Relaxed structures: BaSrBi2O2Se3

In BaSrBi2O2Se3, every Se atom was replaced by S or Te. Each began in the structure of BaSrBi2O2Se3, and the atoms and the lattice relaxed within its symmetry.

BaSrBi2O2Se3 (Cm), relaxed in HSE12s (our DFT code):
{"group": "Cm", "cell": {"a": 13.87, "b": 4.137, "c": 9.756, "beta": 123.91}, "sites": [["Ba", "2a", 0.4019, 0.5, 0.6059], ["Bi", "2a", 0.1871, 0.5, 0.1386], ["Bi", "2a", 0.3096, 0, 0.8616], ["O", "2a", 0.1837, 0.5, 0.3469], ["O", "2a", 0.31, 0, 0.651], ["Se", "2a", 0.1361, 0.5, 0.7161], ["Se", "2a", 0.3621, 0, 0.2765], ["Se", "2a", 0.4987, 0.5, 0.0059], ["Sr", "2a", 0.1109, 0, 0.3975]]}

BaSrBi2O2S3 (Cm), relaxed in PBEsol (our DFT code):
{"group": "Cm", "cell": {"a": 13.289, "b": 4.004, "c": 9.529, "beta": 124.75}, "sites": [["Ba", "2a", 0.0932, 0, 0.3924], ["Bi", "2a", 0.1884, 0.5, 0.1288], ["Bi", "2a", 0.3119, 0, 0.8705], ["O", "2a", 0.1942, 0.5, 0.352], ["O", "2a", 0.319, 0, 0.6567], ["S", "2a", 0.1316, 0.5, 0.722], ["S", "2a", 0.3614, 0, 0.2652], ["S", "2a", 0.4977, 0.5, 0.9973], ["Sr", "2a", 0.4026, 0.5, 0.6151]]}

BaSrBi2O2S3 (Cm), relaxed in r2SCAN (our DFT code):
{"group": "Cm", "cell": {"a": 13.437, "b": 4.037, "c": 9.685, "beta": 124.74}, "sites": [["Ba", "2a", 0.0918, 0, 0.391], ["Bi", "2a", 0.1902, 0.5, 0.1345], ["Bi", "2a", 0.3113, 0, 0.865], ["O", "2a", 0.1933, 0.5, 0.3503], ["O", "2a", 0.319, 0, 0.6572], ["S", "2a", 0.1332, 0.5, 0.7181], ["S", "2a", 0.3607, 0, 0.2739], ["S", "2a", 0.4979, 0.5, 0.9961], ["Sr", "2a", 0.4026, 0.5, 0.6139]]}

BaSrBi2O2S3 (Cm), relaxed in HSE12s (our DFT code):
{"group": "Cm", "cell": {"a": 13.409, "b": 4.018, "c": 9.713, "beta": 125.0}, "sites": [["Ba", "2a", 0.4081, 0.5, 0.61], ["Bi", "2a", 0.1892, 0.5, 0.1371], ["Bi", "2a", 0.3091, 0, 0.8629], ["O", "2a", 0.1812, 0.5, 0.3414], ["O", "2a", 0.3065, 0, 0.6508], ["S", "2a", 0.0021, 0, 0.0034], ["S", "2a", 0.14, 0.5, 0.7252], ["S", "2a", 0.3656, 0, 0.2844], ["Sr", "2a", 0.0981, 0, 0.3848]]}

BaSrBi2O2S3 (Cm), relaxed in LDA (SIESTA):
{"group": "Cm", "cell": {"a": 13.228, "b": 3.993, "c": 9.369, "beta": 124.56}, "sites": [["Ba", "2a", 0.0945, 0, 0.3945], ["Bi", "2a", 0.1864, 0.5, 0.1223], ["Bi", "2a", 0.3136, 0, 0.8765], ["O", "2a", 0.1933, 0.5, 0.3535], ["O", "2a", 0.3197, 0, 0.6547], ["S", "2a", 0.131, 0.5, 0.7266], ["S", "2a", 0.3624, 0, 0.2639], ["S", "2a", 0.4981, 0.5, 0.9964], ["Sr", "2a", 0.4009, 0.5, 0.6117]]}

BaSrBi2O2Te3 (Cm), relaxed in PBEsol (our DFT code):
{"group": "Cm", "cell": {"a": 14.454, "b": 4.298, "c": 9.694, "beta": 121.57}, "sites": [["Ba", "2a", 0.1114, 0, 0.407], ["Bi", "2a", 0.1886, 0.5, 0.1361], ["Bi", "2a", 0.3159, 0, 0.8645], ["O", "2a", 0.1885, 0.5, 0.3564], ["O", "2a", 0.3137, 0, 0.6429], ["Sr", "2a", 0.3728, 0.5, 0.5861], ["Te", "2a", 0.003, 0, 0.9911], ["Te", "2a", 0.1371, 0.5, 0.7398], ["Te", "2a", 0.369, 0, 0.2761]]}

BaSrBi2O2Te3 (Cm), relaxed in r2SCAN (our DFT code):
{"group": "Cm", "cell": {"a": 14.701, "b": 4.354, "c": 9.894, "beta": 121.83}, "sites": [["Ba", "2a", 0.3903, 0.5, 0.5959], ["Bi", "2a", 0.1843, 0.5, 0.1411], ["Bi", "2a", 0.3107, 0, 0.8585], ["O", "2a", 0.1869, 0.5, 0.3564], ["O", "2a", 0.3119, 0, 0.6457], ["Sr", "2a", 0.1285, 0, 0.4134], ["Te", "2a", 0.1326, 0.5, 0.7173], ["Te", "2a", 0.3589, 0, 0.2623], ["Te", "2a", 0.4958, 0.5, 0.0094]]}

BaSrBi2O2Te3 (Cm), relaxed in HSE12s (our DFT code):
{"group": "Cm", "cell": {"a": 14.766, "b": 4.332, "c": 9.882, "beta": 122.09}, "sites": [["Ba", "2a", 0.1094, 0, 0.4028], ["Bi", "2a", 0.1893, 0.5, 0.142], ["Bi", "2a", 0.3166, 0, 0.8588], ["O", "2a", 0.187, 0.5, 0.3517], ["O", "2a", 0.3118, 0, 0.6442], ["Sr", "2a", 0.3683, 0.5, 0.5853], ["Te", "2a", 0.0058, 0, 0.99], ["Te", "2a", 0.1454, 0.5, 0.7397], ["Te", "2a", 0.3665, 0, 0.2854]]}

BaSrBi2O2Te3 (Cm), held on the lattice of BaSrBi2O2Se3, relaxed in HSE06 (our DFT code):
{"group": "Cm", "cell": {"a": 13.89, "b": 4.146, "c": 9.765, "beta": 123.92}, "sites": [["Ba", "2a", 0.1093, 0, 0.4031], ["Bi", "2a", 0.1907, 0.5, 0.1334], ["Bi", "2a", 0.3101, 0, 0.8652], ["O", "2a", 0.1936, 0.5, 0.3505], ["O", "2a", 0.3157, 0, 0.654], ["Sr", "2a", 0.3855, 0.5, 0.5976], ["Te", "2a", 0.1201, 0.5, 0.7247], ["Te", "2a", 0.3756, 0, 0.2771], ["Te", "2a", 0.4993, 0.5, 0.9944]]}

BaSrBi2O2Te3 (Cm), held on the lattice of BaSrBi2O2Se3, relaxed in PBEsol (our DFT code):
{"group": "Cm", "cell": {"a": 13.707, "b": 4.116, "c": 9.561, "beta": 123.59}, "sites": [["Ba", "2a", 0.1104, 0, 0.4055], ["Bi", "2a", 0.19, 0.5, 0.1273], ["Bi", "2a", 0.3103, 0, 0.8709], ["O", "2a", 0.1919, 0.5, 0.3514], ["O", "2a", 0.3177, 0, 0.6533], ["Sr", "2a", 0.3851, 0.5, 0.5952], ["Te", "2a", 0.1172, 0.5, 0.7234], ["Te", "2a", 0.3782, 0, 0.2788], ["Te", "2a", 0.4991, 0.5, 0.9941]]}

BaSrBi2O2Te3 (Cm), held on the lattice of BaSrBi2O2Se3, relaxed in r2SCAN (our DFT code):
{"group": "Cm", "cell": {"a": 13.854, "b": 4.155, "c": 9.741, "beta": 123.67}, "sites": [["Ba", "2a", 0.3906, 0.5, 0.596], ["Bi", "2a", 0.1898, 0.5, 0.1341], ["Bi", "2a", 0.3096, 0, 0.8678], ["O", "2a", 0.1833, 0.5, 0.3464], ["O", "2a", 0.3068, 0, 0.6489], ["Sr", "2a", 0.1141, 0, 0.4032], ["Te", "2a", 0.0009, 0, 0.0058], ["Te", "2a", 0.1242, 0.5, 0.7226], ["Te", "2a", 0.3806, 0, 0.2754]]}

BaSrBi2O2Te3 (Cm), held on the lattice of BaSrBi2O2Se3, relaxed in HSE12s (our DFT code):
{"group": "Cm", "cell": {"a": 13.872, "b": 4.137, "c": 9.755, "beta": 123.91}, "sites": [["Ba", "2a", 0.1094, 0, 0.403], ["Bi", "2a", 0.1909, 0.5, 0.1339], ["Bi", "2a", 0.3101, 0, 0.8647], ["O", "2a", 0.1937, 0.5, 0.3499], ["O", "2a", 0.3155, 0, 0.6546], ["Sr", "2a", 0.3851, 0.5, 0.5976], ["Te", "2a", 0.1203, 0.5, 0.7241], ["Te", "2a", 0.3755, 0, 0.2778], ["Te", "2a", 0.4994, 0.5, 0.9944]]}
